Crystal record: Sr3Cu2Ga7 (C2/m)

The starting structure is a calculated one from the Alexandria database (agm002207626).

How was it computed?
We optimised the atoms and lattice with plane-wave r2SCAN in our DFT code, keeping the symmetry. For comparison we relaxed it with PBEsol (our DFT code) and the machine-learned potential PET-OMAD-S.

Computing times, on virtual CPUs of a shared AMD EPYC server
Method | k-points | One run
r2SCAN (our DFT code) | 6×6×4 | 2 min on 1 CPU
r2SCAN (GPAW) | 6×6×4 | not given
PBEsol (our DFT code) | 6×6×4 | 81 s on 1 CPU
r2SCAN+rVV10 (our DFT code) | 6×6×4 | 68 s on 1 CPU
HSE06 (our DFT code) | 6×6×4 | 62 s on 8 CPUs
PET-OMAD-S | n/a | under 1 s on 1 CPU
One run is the wall time to compute the 12-atom cell from scratch, at fixed geometry with those k-points, plus any analysis of its bands, orbitals and charges, which differs between methods.

The relaxed crystal lies within 0.1 Å of the higher symmetry R-3m. In a test of crystals so near a higher symmetry, about one in twenty had stopped over 1 meV per atom short of its minimum. The density of states is a broadened average over interpolated bands, and can be 20% or more from the value at the Fermi level itself.

Where are the atoms?
The crystal is monoclinic, C2/m (No. 12), with a = 9.792 Å, b = 5.662 Å, c = 9.277 Å, β = 110.5°. Its sites are Cu 4i (0.336, 0, 0.011); Ga 2d (0, 1/2, 1/2), 4i (0.580, 0, 0.227), 8j (0.324, 0.257, 0.228); Sr 2a (0, 0, 0), 4i (0.142, 0, 0.428).

What is known of its stability?
At 0 K, PBEsol finds no imaginary vibration at the zone centre.

What does the calculation predict?
Property | r2SCAN | PBEsol | PET-OMAD-S
Formation energy (eV/atom) | −0.374 | −0.375 | −0.391
Volume per atom (Å³) | 20.08 | 19.58 | 19.63
Bulk modulus (GPa) | n/a | 61 | 56
Density of states within 0.4 eV of E_F (states/eV per atom) | 0.37 | 0.40 | n/a
Shear modulus (GPa) | n/a | 40 | 39
Debye temperature from elasticity (K) | n/a | 310 | 305
Highest phonon at Γ (cm⁻¹) | n/a | 226 | 226

It has no band gap in r2SCAN. It has none in HSE06 either.